Relaxed structures: Ti3CN2

Films of Ti3CN2 with (001) faces were cut to different thicknesses. Each has the bulk's composition, and bare surfaces. Indices refer to the conventional cell of the ordered crystal (Immm). On the cubic axes of the simpler crystal in which C and N aren't told apart, (001) is of the type {110}. The in-plane lattice was held at the bulk's, and all atoms relaxed.

The (001) surface of Ti3CN2 (Immm), 4.5 Å film, relaxed in PBEsol (Quantum ESPRESSO):
6
Lattice="4.2267 0 0 0 2.9941 0 0 0 15.9856" pbc="T T F"
N 2.113 0 6.524
Ti 0 0 6.618
C 0 1.497 7.993
Ti 2.113 1.497 7.993
Ti 0 0 9.368
N 2.113 0 9.461

The (001) surface of Ti3CN2 (Immm), 9.0 Å film, relaxed in PBEsol (Quantum ESPRESSO):
12
Lattice="4.2267 0 0 0 2.9941 0 0 0 20.4842" pbc="T T F"
N 2.113 0 6.541
Ti 0 0 6.622
Ti 2.113 1.497 7.928
C 0 1.497 7.965
Ti 0 0 9.489
N 2.113 0 9.491
N 0 1.497 10.993
Ti 2.113 1.497 10.995
C 2.113 0 12.52
Ti 0 0 12.556
N 0 1.497 13.943
Ti 2.113 1.497 13.863

The (001) surface of Ti3CN2 (Immm), 13.5 Å film, relaxed in PBEsol (Quantum ESPRESSO):
18
Lattice="4.2267 0 0 0 2.9941 0 0 0 24.9827" pbc="T T F"
Ti 0 0 6.632
N 2.113 0 6.554
Ti 2.113 1.497 7.924
C 0 1.497 7.967
Ti 0 0 9.491
N 2.113 0 9.501
N 0 1.497 11.003
Ti 2.113 1.497 11.003
Ti 0 0 12.491
C 2.113 0 12.491
N 0 1.497 13.979
Ti 2.113 1.497 13.98
Ti 0 0 15.492
N 2.113 0 15.482
C 0 1.497 17.016
Ti 2.113 1.497 17.059
Ti 0 0 18.351
N 2.113 0 18.429

The (001) surface of Ti3CN2 (Immm), 18.0 Å film, relaxed in PBEsol (Quantum ESPRESSO):
24
Lattice="4.2267 0 0 0 2.9941 0 0 0 29.4812" pbc="T T F"
Ti 0 0 6.633
N 2.113 0 6.554
Ti 2.113 1.497 7.923
C 0 1.497 7.969
Ti 0 0 9.491
N 2.113 0 9.5
N 0 1.497 11.005
Ti 2.113 1.497 11.009
Ti 0 0 12.489
C 2.113 0 12.491
N 0 1.497 13.986
Ti 2.113 1.497 13.977
Ti 0 0 15.504
N 2.113 0 15.496
C 0 1.497 16.99
Ti 2.113 1.497 16.993
Ti 0 0 18.472
N 2.113 0 18.476
N 0 1.497 19.981
Ti 2.113 1.497 19.99
C 2.113 0 21.512
Ti 0 0 21.558
Ti 2.113 1.497 22.849
N 0 1.497 22.928
